Relaxed structures: V3Cu

Films of V3Cu with (010) faces were cut to different thicknesses. Each has the bulk's composition, and bare surfaces. Indices refer to the conventional cell of the ordered crystal (Cmmm). On the cubic axes of the simpler crystal in which V and Cu aren't told apart, (010) is of the type {110}. The in-plane lattice was held at the bulk's, and all atoms relaxed.

The (010) surface of V3Cu (Cmmm), 3.9 Å film, relaxed in r2SCAN:
8
Lattice="8.4892 0 0 0 3.0833 0 0 0 14.9435" pbc="T T F"
V 0 1.542 6.5
V 2.037 0 6.604
V 6.452 0 6.604
Cu 4.245 1.542 6.563
V 2.037 1.542 8.339
V 6.452 1.542 8.339
V 0 0 8.443
Cu 4.245 0 8.381

The (010) surface of V3Cu (Cmmm), 3.9 Å film, relaxed in PBEsol:
8
Lattice="8.4266 0 0 0 3.0539 0 0 0 14.9435" pbc="T T F"
V 0 1.527 6.5
V 2.017 0 6.604
V 6.409 0 6.604
Cu 4.213 1.527 6.554
V 2.017 1.527 8.34
V 6.409 1.527 8.34
V 0 0 8.443
Cu 4.213 0 8.39

The (010) surface of V3Cu (Cmmm), 3.9 Å film, relaxed in r2SCAN+D3(BJ):
8
Lattice="8.4299 0 0 0 3.0623 0 0 0 14.9435" pbc="T T F"
V 0 1.531 6.48
V 2.015 0 6.596
V 6.415 0 6.596
Cu 4.215 1.531 6.555
V 2.015 1.531 8.347
V 6.415 1.531 8.347
Cu 4.215 0 8.388
V 0 0 8.464

The (010) surface of V3Cu (Cmmm), 5.8 Å film, relaxed in r2SCAN:
12
Lattice="8.4892 0 0 0 3.0833 0 0 0 16.8869" pbc="T T F"
V 2.028 0 6.546
V 6.462 0 6.546
V 0 1.542 6.467
Cu 4.245 1.542 6.579
V 0 0 8.443
Cu 4.245 0 8.443
V 2.1 1.542 8.443
V 6.389 1.542 8.443
V 2.028 0 10.341
V 6.462 0 10.341
Cu 4.245 1.542 10.308
V 0 1.542 10.42

The (010) surface of V3Cu (Cmmm), 5.8 Å film, relaxed in PBEsol:
12
Lattice="8.4266 0 0 0 3.0539 0 0 0 16.8869" pbc="T T F"
V 0 1.527 6.473
V 2.011 0 6.556
V 6.415 0 6.556
Cu 4.213 1.527 6.57
V 0 0 8.443
Cu 4.213 0 8.443
V 2.085 1.527 8.443
V 6.341 1.527 8.443
V 2.011 0 10.331
V 6.415 0 10.331
Cu 4.213 1.527 10.316
V 0 1.527 10.414

The (010) surface of V3Cu (Cmmm), 5.8 Å film, relaxed in r2SCAN+D3(BJ):
12
Lattice="8.4299 0 0 0 3.0623 0 0 0 16.8869" pbc="T T F"
V 2.016 0 6.534
V 6.414 0 6.534
V 0 1.531 6.46
Cu 4.215 1.531 6.574
V 0 0 8.443
Cu 4.215 0 8.443
V 2.086 1.531 8.443
V 6.344 1.531 8.443
Cu 4.215 1.531 10.313
V 2.016 0 10.353
V 6.414 0 10.353
V 0 1.531 10.427

The (010) surface of V3Cu (Cmmm), 7.8 Å film, relaxed in r2SCAN:
16
Lattice="8.4892 0 0 0 3.0833 0 0 0 18.8304" pbc="T T F"
V 2.043 0 6.535
V 6.447 0 6.535
V 0 1.542 6.494
Cu 4.245 1.542 6.587
V 0 0 8.407
V 2.123 1.542 8.377
V 6.367 1.542 8.377
Cu 4.245 0 8.466
V 0 1.542 10.424
Cu 4.245 1.542 10.364
V 2.123 0 10.453
V 6.367 0 10.453
Cu 4.245 0 12.243
V 0 0 12.337
V 2.043 1.542 12.296
V 6.447 1.542 12.296

The (010) surface of V3Cu (Cmmm), 7.8 Å film, relaxed in PBEsol:
16
Lattice="8.4266 0 0 0 3.0539 0 0 0 18.8304" pbc="T T F"
V 2.024 0 6.544
V 6.403 0 6.544
V 0 1.527 6.499
Cu 4.213 1.527 6.582
V 0 0 8.413
V 2.104 1.527 8.385
V 6.323 1.527 8.385
Cu 4.213 0 8.468
V 2.104 0 10.445
V 6.323 0 10.445
V 0 1.527 10.417
Cu 4.213 1.527 10.362
Cu 4.213 0 12.248
V 0 0 12.331
V 2.024 1.527 12.286
V 6.403 1.527 12.286

The (010) surface of V3Cu (Cmmm), 7.8 Å film, relaxed in r2SCAN+D3(BJ):
16
Lattice="8.4299 0 0 0 3.0623 0 0 0 18.8304" pbc="T T F"
V 2.033 0 6.528
V 6.397 0 6.528
V 0 1.531 6.49
Cu 4.215 1.531 6.584
V 0 0 8.41
V 2.109 1.531 8.382
V 6.321 1.531 8.382
Cu 4.215 0 8.469
V 2.109 0 10.448
V 6.321 0 10.448
V 0 1.531 10.421
Cu 4.215 1.531 10.361
Cu 4.215 0 12.246
V 0 0 12.34
V 2.033 1.531 12.303
V 6.397 1.531 12.303
